Relaxed structures: Ba2Ni5Ge4

Biaxial strain was applied to Ba2Ni5Ge4 in the (010) plane. Positive strain is tensile. Indices refer to the conventional cell of the ordered crystal (C2/m). The atoms and the rest of the lattice relaxed, so that the only stress is the imposed one.

Ba2Ni5Ge4 (C2/m), relaxed in r2SCAN (VASP):
{"group": "C2/m", "cell": {"a": 12.474, "b": 4.03, "c": 9.538, "beta": 118.59}, "sites": [["Ba", "4i", 0.1754, 0, 0.1433], ["Ge", "4i", 0.0326, 0.5, 0.8016], ["Ge", "4i", 0.1437, 0, 0.5509], ["Ni", "2d", 0, 0.5, 0.5], ["Ni", "4i", 0.0352, 0, 0.6928], ["Ni", "4i", 0.164, 0.5, 0.4255]]}

Ba2Ni5Ge4 (C2/m), relaxed in PBEsol (VASP):
{"group": "C2/m", "cell": {"a": 12.313, "b": 3.976, "c": 9.493, "beta": 118.57}, "sites": [["Ba", "4i", 0.1777, 0, 0.144], ["Ge", "4i", 0.0334, 0.5, 0.8115], ["Ge", "4i", 0.1437, 0, 0.5548], ["Ni", "2d", 0, 0.5, 0.5], ["Ni", "4i", 0.031, 0, 0.695], ["Ni", "4i", 0.162, 0.5, 0.4217]]}

Ba2Ni5Ge4 (C2/m), -1.6% biaxial strain in the (010) plane, relaxed in r2SCAN (VASP):
{"group": "C2/m", "cell": {"a": 12.275, "b": 4.064, "c": 9.387, "beta": 118.59}, "sites": [["Ba", "4i", 0.1752, 0, 0.1424], ["Ge", "4i", 0.0341, 0.5, 0.805], ["Ge", "4i", 0.1433, 0, 0.5516], ["Ni", "2d", 0, 0.5, 0.5], ["Ni", "4i", 0.0353, 0, 0.6969], ["Ni", "4i", 0.1637, 0.5, 0.425]]}

Ba2Ni5Ge4 (C2/m), -1.6% biaxial strain in the (010) plane, relaxed in PBEsol (VASP):
{"group": "C2/m", "cell": {"a": 12.116, "b": 4.016, "c": 9.341, "beta": 118.57}, "sites": [["Ba", "4i", 0.1776, 0, 0.1437], ["Ge", "4i", 0.0348, 0.5, 0.8146], ["Ge", "4i", 0.1431, 0, 0.5551], ["Ni", "2d", 0, 0.5, 0.5], ["Ni", "4i", 0.0316, 0, 0.6994], ["Ni", "4i", 0.1618, 0.5, 0.4213]]}

Ba2Ni5Ge4 (C2/m), -0.8% biaxial strain in the (010) plane, relaxed in r2SCAN (VASP):
{"group": "C2/m", "cell": {"a": 12.374, "b": 4.046, "c": 9.463, "beta": 118.59}, "sites": [["Ba", "4i", 0.1754, 0, 0.1428], ["Ge", "4i", 0.0333, 0.5, 0.8034], ["Ge", "4i", 0.1435, 0, 0.5514], ["Ni", "2d", 0, 0.5, 0.5], ["Ni", "4i", 0.0351, 0, 0.6948], ["Ni", "4i", 0.1638, 0.5, 0.4252]]}

Ba2Ni5Ge4 (C2/m), -0.8% biaxial strain in the (010) plane, relaxed in PBEsol (VASP):
{"group": "C2/m", "cell": {"a": 12.214, "b": 3.996, "c": 9.417, "beta": 118.57}, "sites": [["Ba", "4i", 0.1777, 0, 0.1438], ["Ge", "4i", 0.0342, 0.5, 0.813], ["Ge", "4i", 0.1434, 0, 0.5549], ["Ni", "2d", 0, 0.5, 0.5], ["Ni", "4i", 0.0313, 0, 0.6972], ["Ni", "4i", 0.1619, 0.5, 0.4214]]}

Ba2Ni5Ge4 (C2/m), +0.8% biaxial strain in the (010) plane, relaxed in r2SCAN (VASP):
{"group": "C2/m", "cell": {"a": 12.574, "b": 4.014, "c": 9.615, "beta": 118.59}, "sites": [["Ba", "4i", 0.1756, 0, 0.144], ["Ge", "4i", 0.0317, 0.5, 0.7998], ["Ge", "4i", 0.1437, 0, 0.5504], ["Ni", "2d", 0, 0.5, 0.5], ["Ni", "4i", 0.0353, 0, 0.6909], ["Ni", "4i", 0.1643, 0.5, 0.4259]]}

Ba2Ni5Ge4 (C2/m), +0.8% biaxial strain in the (010) plane, relaxed in PBEsol (VASP):
{"group": "C2/m", "cell": {"a": 12.411, "b": 3.956, "c": 9.569, "beta": 118.57}, "sites": [["Ba", "4i", 0.1779, 0, 0.1444], ["Ge", "4i", 0.0324, 0.5, 0.8102], ["Ge", "4i", 0.1439, 0, 0.5546], ["Ni", "2d", 0, 0.5, 0.5], ["Ni", "4i", 0.0308, 0, 0.693], ["Ni", "4i", 0.1621, 0.5, 0.4219]]}

Ba2Ni5Ge4 (C2/m), +1.6% biaxial strain in the (010) plane, relaxed in r2SCAN (VASP):
{"group": "C2/m", "cell": {"a": 12.674, "b": 3.999, "c": 9.692, "beta": 118.59}, "sites": [["Ba", "4i", 0.1757, 0, 0.1449], ["Ge", "4i", 0.0306, 0.5, 0.7979], ["Ge", "4i", 0.1437, 0, 0.5499], ["Ni", "2d", 0, 0.5, 0.5], ["Ni", "4i", 0.0356, 0, 0.6891], ["Ni", "4i", 0.1647, 0.5, 0.4265]]}

Ba2Ni5Ge4 (C2/m), +1.6% biaxial strain in the (010) plane, relaxed in PBEsol (VASP):
{"group": "C2/m", "cell": {"a": 12.51, "b": 3.934, "c": 9.645, "beta": 118.57}, "sites": [["Ba", "4i", 0.1782, 0, 0.1448], ["Ge", "4i", 0.0313, 0.5, 0.8091], ["Ge", "4i", 0.144, 0, 0.5544], ["Ni", "2d", 0, 0.5, 0.5], ["Ni", "4i", 0.0306, 0, 0.6912], ["Ni", "4i", 0.1623, 0.5, 0.4222]]}

Ba2Ni5Ge4 (C2/m), +1.6% biaxial strain in the (010) plane, other dimensions held, relaxed in r2SCAN (VASP):
{"group": "C2/m", "cell": {"a": 12.674, "b": 4.03, "c": 9.692, "beta": 118.59}, "sites": [["Ba", "4i", 0.1756, 0, 0.1457], ["Ge", "4i", 0.0305, 0.5, 0.796], ["Ge", "4i", 0.1435, 0, 0.5492], ["Ni", "2d", 0, 0.5, 0.5], ["Ni", "4i", 0.0363, 0, 0.6894], ["Ni", "4i", 0.1652, 0.5, 0.4275]]}

Ba2Ni5Ge4 (C2/m), +1.6% biaxial strain in the (010) plane, other dimensions held, relaxed in PBEsol (VASP):
{"group": "C2/m", "cell": {"a": 12.51, "b": 3.976, "c": 9.645, "beta": 118.57}, "sites": [["Ba", "4i", 0.1774, 0, 0.1459], ["Ge", "4i", 0.0318, 0.5, 0.806], ["Ge", "4i", 0.1439, 0, 0.5533], ["Ni", "2d", 0, 0.5, 0.5], ["Ni", "4i", 0.0317, 0, 0.6913], ["Ni", "4i", 0.1627, 0.5, 0.4234]]}
